Relaxed structures: Ga2AlBAs4

Hydrostatic pressure was applied to Ga2AlBAs4. The atoms and the lattice relaxed at each pressure.

Ga2AlBAs4 (Pm), at 1.5 GPa, relaxed in PBE (GPAW):
{"group": "Pm", "cell": {"a": 5.534, "b": 3.852, "c": 7.763, "beta": 90.11}, "sites": [["Al", "1b", 0.5007, 0.5, 0.3933], ["As", "1a", 0.2288, 0, 0.848], ["As", "1a", 0.2306, 0, 0.4046], ["As", "1b", 0.7255, 0.5, 0.1253], ["As", "1b", 0.806, 0.5, 0.623], ["B", "1a", 0.0104, 0, 0.6261], ["Ga", "1a", 0.9963, 0, 0.1259], ["Ga", "1b", 0.5018, 0.5, 0.854]]}

Ga2AlBAs4 (Pm), at 3 GPa, relaxed in PBE (GPAW):
{"group": "Pm", "cell": {"a": 5.505, "b": 3.826, "c": 7.718, "beta": 90.12}, "sites": [["Al", "1b", 0.5009, 0.5, 0.3933], ["As", "1a", 0.2285, 0, 0.8481], ["As", "1a", 0.2304, 0, 0.4047], ["As", "1b", 0.7253, 0.5, 0.1252], ["As", "1b", 0.8062, 0.5, 0.6228], ["B", "1a", 0.0095, 0, 0.6262], ["Ga", "1a", 0.9972, 0, 0.126], ["Ga", "1b", 0.5019, 0.5, 0.8537]]}

Ga2AlBAs4 (Pm), at 6 GPa, relaxed in PBE (GPAW):
{"group": "Pm", "cell": {"a": 5.453, "b": 3.779, "c": 7.637, "beta": 90.15}, "sites": [["Al", "1b", 0.5011, 0.5, 0.3932], ["As", "1a", 0.2281, 0, 0.8484], ["As", "1a", 0.2301, 0, 0.4051], ["As", "1b", 0.725, 0.5, 0.125], ["As", "1b", 0.8067, 0.5, 0.6225], ["B", "1a", 0.0081, 0, 0.6265], ["Ga", "1a", 0.9986, 0, 0.1263], ["Ga", "1b", 0.5022, 0.5, 0.853]]}
